Monoclinic ZrTiPd2Si4 from first principles

This crystal was derived from HfTiPd2Si4 (Pm; itself made from TiSi by substitution) by replacing Hf by Zr.

PBE: plane-wave DFT, gave the structure
MACE-MPA-0: machine-learned potential, relaxed for itself

Computing times, on virtual CPUs of a shared Intel Xeon (Granite Rapids) server
Method | k-points | One run
PBE | 7×10×5 | 2.4 min on 1 CPU
r2SCAN | 7×10×5 | 3.2 min on 1 CPU
MACE-MPA-0 | n/a | under 1 s on 1 CPU
One run is the wall time to compute the 8-atom cell from scratch, at fixed geometry with those k-points, plus any analysis of its bands, orbitals and charges, which differs between methods.

The density of states is a broadened average over interpolated bands, and can be 20% or more from the value at the Fermi level itself.

The crystal is monoclinic, Pm (No. 6), with a = 4.890 Å, b = 3.734 Å, c = 6.917 Å, β = 90.0°. Its sites are Si 1b (0.857, 1/2, 0.435), 1a (0.150, 0, 0.540), 1a (0.343, 0, 0.055), 1b (0.648, 1/2, 0.961); Ti 1a (0.857, 0, 0.171); Pd 1b (0.373, 1/2, 0.323), 1b (0.133, 1/2, 0.840); Zr 1a (0.638, 0, 0.675).

Property | Method and value
Formation energy (eV/atom) | PBE gives −0.518, MACE-MPA-0 gives −0.528
Volume per atom (Å³) | PBE gives 15.79, MACE-MPA-0 gives 15.48
Bulk modulus (GPa) | MACE-MPA-0 gives 117
Density of states at E_F (states/eV per atom) | PBE gives 0.42

It has no band gap in PBE, and the states at the Fermi level are mainly Ti d, Zr d and Si p.

At 0 K, MACE-MPA-0 finds it unstable, with imaginary vibration in a supercell of 64 atoms (down to 29i cm⁻¹).